Trigonal In5GaSb6 from first principles

In5GaSb6 was built from In5GaP6 (P31m; itself made from InP by substitution) by replacing P by Sb.

How was it computed?
Structure relaxed by r2SCAN in our DFT code. Also run on that structure: the hybrid HSE06 (our DFT code).

Computing times, on virtual CPUs of a shared AMD EPYC server
Method | k-points | One run
r2SCAN (our DFT code) | 5×5×4 | 1.9 min on 1 CPU
SCAN (VASP) | 5×5×4 | not given
HSE06 (our DFT code) | 3×3×2 | 83 s on 2 CPUs
r2SCANh (VASP) | 3×3×2 | not given
One run is the wall time to compute the 12-atom cell from scratch, at fixed geometry with those k-points, plus any analysis of its bands, orbitals and charges, which differs between methods.

Spin-orbit coupling is left out of the properties listed below, though the crystal holds Sb. For the thermal conductivity, force constants were fitted to randomly displaced supercells, with k-meshes of their own, for the phonons' Boltzmann equation with three-phonon, four-phonon and isotope scattering. The crystal is perfect, ordered and at its 0 K volume, and conduction and scattering by electrons are left out. With r2SCAN or PBEsol, half of about 90 measured crystals came within a fifth and nine in ten within a factor of 2, not counting the softest and most anharmonic, for which no value is given. Where a gap was too narrow for Born charges, long-range dipole forces are left out, which in tests changed a value by up to about 10%. A random alloy can conduct several times less than an ordered one, and tens of times less if its masses differ widely. A learned potential lacks long-range dipole forces, and is typically 10 to 25% from DFT.

What does the calculation predict?
Property | r2SCAN | HSE06
Band gap (eV) | 0.03 | 0.27
Formation energy (eV/atom) | −0.228 | n/a
Volume per atom (Å³) | 34.07 | n/a
Mean lattice thermal conductivity at 300 K (W/(m K)) | 10.2 | n/a

The r2SCAN gap is so narrow that the bands may be crossed or inverted. PBEsol in our DFT code disagrees on the formation energy, giving −0.069 eV/atom.

What is known of its stability?
At 0 K, r2SCAN finds no imaginary vibration at the zone centre.

Where are the atoms?
The crystal is trigonal (P31m). Its primitive cell in extended XYZ format, in Å:
12
Lattice="7.918 0 0 -3.959 6.8572 0 0 0 7.5304" pbc="T T T"
Sb 0 0 6.435
Sb -1.257 2.178 2.853
Sb 0 4.571 6.61
Sb 2.515 0 2.853
Sb 3.959 2.286 6.61
Sb 2.702 4.679 2.853
Ga 0 0 3.757
In -1.298 2.248 0.008
In 0 4.571 3.769
In 2.596 0 0.008
In 3.959 2.286 3.769
In 2.661 4.609 0.008